Computed properties of MgTi2N (C2/m)

MgTi2N was modelled from MgZr2N (C2/m) by replacing Zr by Ti.

r2SCAN: meta-GGA DFT (VASP), gave the structure
HSE06: hybrid DFT (VASP), at the r2SCAN geometry
RPA@r2SCAN: random-phase approximation (VASP), at the r2SCAN geometry
MS0: meta-GGA DFT (VASP), relaxed for itself

Computing times, on virtual CPUs of a shared Intel Xeon server
Method | k-points | One run
r2SCAN (VASP) | 13×13×5 | not given
r2SCAN (GPAW) | 13×13×5 | 4.1 min on 8 CPUs
r2SCAN+rVV10 (VASP) | 13×13×5 | not given
MS0 (VASP) | 13×13×5 | not given
HSE06 (VASP) | 10×10×4 | not given
RPA@r2SCAN (VASP) | n/a | not given
PBEsol+DMFT (w2dynamics) | 12×12×12 | not given
One run is the wall time to compute the 4-atom cell from scratch, at fixed geometry with those k-points, plus any analysis of its bands, orbitals and charges, which differs between methods. HSE06 (VASP) takes its exact exchange from every second k-point along each axis. The RPA's time for a cell covers about twenty starts of its program, on the primitive cell and several k-meshes, which count as one run. DMFT's k-points and times are for primitive cells, which can have fewer atoms, and one run covers its bands and all the iterations of its loop.

The RPA's numerical error is about 5 meV per atom in a crystal with a clear gap and 15 in one without, or at times three times that, so it doesn't resolve smaller differences. The Fermi velocity is from interpolated bands, which at times puts it 10 to 20% too low. HSE06 tends to make a metal's bands too wide and its moments too large, so a GGA is often nearer to measurement. MS0 is the first meta-GGA “made simple”. The density of states is a broadened average over interpolated bands, and can be 20% or more from the value at the Fermi level itself.

The crystal is monoclinic (C2/m). Its primitive cell in POSCAR format:
MgTi2N
1.0
2.6075 -1.5396 -0.0568
2.6075 1.5396 -0.0568
-1.9938 0 7.3166
N Mg Ti
1 1 2
Direct
0.5 0.5 0.5
0 0 0
0.2298 0.2298 0.6526
0.7702 0.7702 0.3474

The machine-learned potential PET-OMat-S relaxes the crystal into a higher symmetry, or very nearly so.

Method | Formation energy (eV/atom) | Volume per atom (Å³) | Density of states at E_F (states/eV per atom) | Mean Fermi velocity (10⁵ m/s)
r2SCAN | −1.028 | 14.60 | 0.69 | 2.5
HSE06 | n/a | n/a | 0.42 | 3.9
RPA@r2SCAN | −0.896 | n/a | n/a | n/a
MS0 | −0.935 | 14.62 | 0.76 | 2.4

It has no band gap in r2SCAN, and the states at the Fermi level are mainly Ti d. It has none in HSE06 either. Dynamical mean-field theory (PBEsol+DMFT in w2dynamics; U = 4.6 eV and J = 0.57 eV on Ti d; a static U of 6 eV on N p) describes the paramagnet at 600 K. Such results depend on U and J, and some true Mott insulators stay metals. The paramagnet is a Fermi liquid. It has a mass enhancement of 1.2 and no large unscreened d moment.